Relaxed structures: Ba2UZnO6

In Ba2UZnO6, one Ba atom in 8 was replaced by Sr or La. All runs used one cell of 40 atoms, in which the atoms and the lattice relaxed.

Ba2UZnO6 (Fm-3m), relaxed in HSE06:
{"group": "Fm-3m", "cell": {"a": 8.391}, "sites": [["Ba", "8c", 0.25, 0.25, 0.25], ["O", "24e", 0, 0, 0.2543], ["U", "4b", 0, 0, 0.5], ["Zn", "4a", 0, 0, 0]]}

Ba2UZnO6 (Fm-3m), relaxed in PBEsol+SOC:
{"group": "Fm-3m", "cell": {"a": 8.339}, "sites": [["Ba", "8c", 0.25, 0.25, 0.25], ["O", "24e", 0, 0, 0.2522], ["U", "4b", 0, 0, 0.5], ["Zn", "4a", 0, 0, 0]]}

Ba2UZnO6 (Fm-3m), relaxed in r2SCAN+SOC:
{"group": "Fm-3m", "cell": {"a": 8.392}, "sites": [["Ba", "8c", 0.25, 0.25, 0.25], ["O", "24e", 0, 0, 0.2527], ["U", "4b", 0, 0, 0.5], ["Zn", "4a", 0, 0, 0]]}

Sr substituting for Ba in Ba2UZnO6 (Fm-3m), 1 in 8, relaxed in HSE06:
{"group": "P-43m", "cell": {"a": 8.372}, "sites": [["Ba", "1b", 0.5, 0.5, 0.5], ["Ba", "3c", 0, 0.5, 0.5], ["Ba", "3d", 0, 0, 0.5], ["O", "12i", 0.0034, 0.2473, 0.2473], ["O", "12i", 0.249, 0.249, 0.4954], ["Sr", "1a", 0, 0, 0], ["U", "4e", 0.2487, 0.2487, 0.2487], ["Zn", "4e", 0.2494, 0.2494, 0.7506]]}

Sr substituting for Ba in Ba2UZnO6 (Fm-3m), 1 in 8, relaxed in PBEsol:
{"group": "P-43m", "cell": {"a": 8.329}, "sites": [["Ba", "1b", 0.5, 0.5, 0.5], ["Ba", "3c", 0, 0.5, 0.5], ["Ba", "3d", 0, 0, 0.5], ["O", "12i", 0.001, 0.2473, 0.2473], ["O", "12i", 0.2491, 0.2491, 0.498], ["Sr", "1a", 0, 0, 0], ["U", "4e", 0.2488, 0.2488, 0.2488], ["Zn", "4e", 0.2496, 0.2496, 0.7504]]}

Sr substituting for Ba in Ba2UZnO6 (Fm-3m), 1 in 8, relaxed in r2SCAN:
{"group": "P-43m", "cell": {"a": 8.379}, "sites": [["Ba", "1b", 0.5, 0.5, 0.5], ["Ba", "3c", 0, 0.5, 0.5], ["Ba", "3d", 0, 0, 0.5], ["O", "12i", 0.0015, 0.2471, 0.2471], ["O", "12i", 0.249, 0.249, 0.4975], ["Sr", "1a", 0, 0, 0], ["U", "4e", 0.2487, 0.2487, 0.2487], ["Zn", "4e", 0.2494, 0.2494, 0.7506]]}

Sr substituting for Ba in Ba2UZnO6 (Fm-3m), 1 in 8, relaxed in PBEsol+SOC:
{"group": "P-43m", "cell": {"a": 8.322}, "sites": [["Ba", "1b", 0.5, 0.5, 0.5], ["Ba", "3c", 0, 0.5, 0.5], ["Ba", "3d", 0, 0, 0.5], ["O", "12i", 0.0013, 0.2473, 0.2473], ["O", "12i", 0.2491, 0.2491, 0.4976], ["Sr", "1a", 0, 0, 0], ["U", "4e", 0.2489, 0.2489, 0.2489], ["Zn", "4e", 0.2496, 0.2496, 0.7504]]}

Sr substituting for Ba in Ba2UZnO6 (Fm-3m), 1 in 8, relaxed in r2SCAN+SOC:
{"group": "P-43m", "cell": {"a": 8.373}, "sites": [["Ba", "1b", 0.5, 0.5, 0.5], ["Ba", "3c", 0, 0.5, 0.5], ["Ba", "3d", 0, 0, 0.5], ["O", "12i", 0.0018, 0.2471, 0.2471], ["O", "12i", 0.249, 0.249, 0.4971], ["Sr", "1a", 0, 0, 0], ["U", "4e", 0.2487, 0.2487, 0.2487], ["Zn", "4e", 0.2494, 0.2494, 0.7506]]}
